Crystal record: Hg6Se5S (C2)

Hg6Se5S was built from HgSe (P3221) by replacing 16.7% of the Se by S in an ordered pattern.

How was it computed?
r2SCAN+D3(BJ): meta-GGA DFT (our DFT code), gave the structure
G0W0@r2SCAN: many-body GW (VASP), at the r2SCAN+D3(BJ) geometry
rVV10: plane-wave DFT (our DFT code), relaxed for itself

Computing times, on virtual CPUs of a shared AMD EPYC server
Method | k-points | One run
r2SCAN+D3(BJ) (our DFT code) | 5×5×5 | 3 min on 2 CPUs
rVV10 (our DFT code) | 5×5×5 | 3.1 min on 2 CPUs
r2SCAN (VASP) | 5×5×5 | not given
HSE06+D3(BJ) (VASP) | 3×3×3 | not given
G0W0@r2SCAN (VASP) | 3×3×3 | not given
evGW0@PBEsol (VASP) | 2×2×2 | not given
One run is the wall time to compute the 12-atom cell from scratch, at fixed geometry with those k-points, plus any analysis of its bands, orbitals and charges, which differs between methods.

The G0W0@r2SCAN gap is rough, as its basis and k-mesh aren't fully converged. Spin-orbit coupling is left out of the properties listed below, though the crystal holds Hg. The formation energy's elemental references include the S8 molecule.

Where are the atoms?
The crystal is monoclinic, C2 (No. 5), with a = 20.844 Å, b = 4.310 Å, c = 7.425 Å, β = 110.5°. Its sites are S 2a (0, 0.575, 0); Se 2b (0, 0.095, 1/2), 4c (0.3346, 0.337, 0.088), 4c (0.1669, 0.330, 0.409); Hg 4c (0.2507, 0.786, 0.249), 4c (0.4191, 0.731, 0.059), 4c (0.4168, 0.232, 0.567).

What does the calculation predict?
Band gap (eV): r2SCAN+D3(BJ) gives 1.19, G0W0@r2SCAN gives 1.73, rVV10 gives 0.66
Formation energy (eV/atom): r2SCAN+D3(BJ) gives −0.263, rVV10 gives −0.148
Volume per atom (Å³): r2SCAN+D3(BJ) gives 26.03, rVV10 gives 27.17
Harmonic-mean electron mass (m_e): r2SCAN+D3(BJ) gives 0.605

In r2SCAN+D3(BJ) the gap is nearly direct in this ordered cell; the valence edge is mainly Se p; the conduction edge is mainly Se p and Hg s. The self-consistent evGW0@PBEsol in the program VASP gives a band gap of 1.57 eV. Local-orbital LDA in the program CP2K disagrees on the harmonic-mean electron mass, giving 1.371 m_e.

What is known of its stability?
At 0 K, r2SCAN+D3(BJ) finds no imaginary vibration at the zone centre.